Relaxed structures: SrS

In SrS, a fraction x of the S atoms was replaced by Te. Every composition used one cell of 8 atoms with 4 of these sites, and the atoms and the lattice relaxed.

SrS (Fm-3m), relaxed in SCAN (VASP):
{"group": "Fm-3m", "cell": {"a": 6.035}, "sites": [["S", "4b", 0, 0, 0.5], ["Sr", "4a", 0, 0, 0]]}

Sr4TeS3 (Pm-3m), relaxed in LDA (Quantum ESPRESSO):
{"group": "Pm-3m", "cell": {"a": 6.087}, "sites": [["S", "3d", 0, 0, 0.5], ["Sr", "1a", 0, 0, 0], ["Sr", "3c", 0, 0.5, 0.5], ["Te", "1b", 0.5, 0.5, 0.5]]}

Sr4TeS3 (Pm-3m), relaxed in SCAN (VASP):
{"group": "Pm-3m", "cell": {"a": 6.232}, "sites": [["S", "3d", 0, 0, 0.5], ["Sr", "1a", 0, 0, 0], ["Sr", "3c", 0, 0.5, 0.5], ["Te", "1b", 0.5, 0.5, 0.5]]}

Sr2TeS (P4/mmm), relaxed in PBEsol (VASP):
{"group": "P4/mmm", "cell": {"a": 4.477, "c": 6.336}, "sites": [["S", "1c", 0.5, 0.5, 0], ["Sr", "1a", 0, 0, 0], ["Sr", "1d", 0.5, 0.5, 0.5], ["Te", "1b", 0, 0, 0.5]]}

SrTe (Fm-3m), relaxed in SCAN (VASP):
{"group": "Fm-3m", "cell": {"a": 6.703}, "sites": [["Sr", "4a", 0, 0, 0], ["Te", "4b", 0, 0, 0.5]]}
